Relaxed structures: YTaO4

In YTaO4, one Ta atom in 4 was replaced by Ti, Zr or Hf. All runs used one cell of 24 atoms, in which the atoms and the lattice relaxed.

Ti substituting for Ta in YTaO4 (P2/c), 1 in 4, spin-polarized, relaxed in PBE (VASP):
24
Lattice="-4.5286 0 -5.3324 5.117 5.4847 0.0085 5.117 -5.4847 0.0085" pbc="T T T"
O -0.752 3.067 -5.267
O -0.731 -2.374 -5.205
O -3.303 -0.449 -4.806
O 1.813 -0.449 -4.8
Ta 3.008 -1.685 -3.986
Y 0.441 1.292 -3.993
Y 5.558 1.295 -3.984
Ta 2.991 3.799 -3.991
O -0.93 -0.449 -3.186
O 4.185 -0.449 -3.18
O 1.614 -2.374 -2.781
O 1.635 3.067 -2.719
O 3.968 -3.079 -2.602
O 4.027 2.412 -2.595
O 1.518 0.451 -2.138
O 6.641 0.467 -2.118
Ti 2.706 -3.891 -1.327
Y 0.161 -1.282 -1.328
Y 5.25 -1.282 -1.326
Ta 2.706 1.663 -1.327
O 3.893 0.451 -0.515
O 9.004 0.467 -0.519
O 6.501 -3.073 -0.05
O 6.56 2.405 -0.043

Zr substituting for Ta in YTaO4 (P2/c), 1 in 4, spin-polarized, relaxed in PBE (VASP):
24
Lattice="-4.6121 0 -5.3517 5.1842 5.4953 0.0318 5.1842 -5.4953 0.0318" pbc="T T T"
O -0.829 3.076 -5.293
O -0.81 -2.41 -5.217
O -3.313 -0.421 -4.811
O 1.847 -0.424 -4.837
Ta 3.022 -1.671 -3.992
Y 0.429 1.309 -3.99
Y 5.613 1.299 -3.958
Ta 3.02 3.824 -3.956
O 4.171 -0.421 -3.169
O -0.989 -0.424 -3.143
O 1.668 -2.41 -2.763
O 1.687 3.076 -2.687
O 4.117 -3.026 -2.618
O 4.079 2.416 -2.568
O 6.627 0.369 -2.153
O 1.536 0.452 -2.138
Zr 2.735 -3.879 -1.314
Y 0.174 -1.304 -1.306
Y 5.296 -1.304 -1.323
Ta 2.735 1.664 -1.314
O 3.934 0.452 -0.49
O 9.212 0.369 -0.412
O 6.575 -3.08 -0.028
O 6.538 2.47 0.021

Hf substituting for Ta in YTaO4 (P2/c), 1 in 4, spin-polarized, relaxed in PBE (VASP):
24
Lattice="-4.5986 0 -5.337 5.1794 5.5006 0.0229 5.1794 -5.5006 0.0229" pbc="T T T"
O -0.82 3.086 -5.293
O -0.81 -2.412 -5.237
O -3.313 -0.431 -4.798
O 1.842 -0.439 -4.817
Ta 3.028 -1.681 -3.987
Y 0.436 1.306 -3.986
Y 5.615 1.29 -3.963
Ta 3.023 3.82 -3.962
O -0.971 -0.439 -3.154
O 4.184 -0.431 -3.173
O 1.682 -2.412 -2.734
O 1.691 3.086 -2.678
O 4.114 -3.044 -2.626
O 4.078 2.411 -2.586
O 6.641 0.384 -2.149
O 1.535 0.458 -2.132
Hf 2.735 -3.843 -1.317
Y 0.165 -1.296 -1.306
Y 5.304 -1.296 -1.328
Ta 2.735 1.672 -1.317
O 3.935 0.458 -0.502
O 9.187 0.384 -0.439
O 6.571 -3.09 -0.026
O 6.535 2.457 0.015
